Relaxed structures: Sr2CoMoO6

In Sr2CoMoO6, a fraction x of the Sr atoms was replaced by Ca. Every composition used one cell of 10 atoms with 2 of these sites, and the atoms and the lattice relaxed.

Sr2CoMoO6 (I4/m), spin-polarized, relaxed in r2SCAN (VASP):
{"group": "I4/m", "cell": {"a": 5.493, "c": 8.124}, "sites": [["Co", "2a", 0, 0, 0], ["Mo", "2b", 0, 0, 0.5], ["O", "4e", 0, 0, 0.2627], ["O", "8h", 0.2061, 0.7177, 0.5], ["Sr", "4d", 0, 0.5, 0.25]]}

Sr2CoMoO6 (I4/m), spin-polarized, relaxed in PBEsol (VASP):
{"group": "I4/m", "cell": {"a": 5.505, "c": 7.891}, "sites": [["Co", "2a", 0, 0, 0], ["Mo", "2b", 0, 0, 0.5], ["O", "4e", 0, 0, 0.2562], ["O", "8h", 0.212, 0.7229, 0.5], ["Sr", "4d", 0, 0.5, 0.25]]}

SrCaCoMoO6 (I-4), spin-polarized, unstable to distortion according to a learned potential, relaxed in PBEsol (VASP):
{"group": "I-4", "cell": {"a": 5.421, "c": 7.883}, "sites": [["Ca", "2c", 0, 0.5, 0.25], ["Co", "2a", 0, 0, 0], ["Mo", "2b", 0, 0, 0.5], ["O", "4e", 0, 0, 0.2558], ["O", "8g", 0.1922, 0.703, 0.4883], ["Sr", "2d", 0, 0.5, 0.75]]}

Ca2CoMoO6 (I4/m), spin-polarized, unstable to distortion according to a learned potential, relaxed in PBEsol (VASP):
{"group": "I4/m", "cell": {"a": 5.361, "c": 7.81}, "sites": [["Ca", "4d", 0, 0.5, 0.25], ["Co", "2a", 0, 0, 0], ["Mo", "2b", 0, 0, 0.5], ["O", "4e", 0, 0, 0.2549], ["O", "8h", 0.181, 0.6911, 0.5]]}
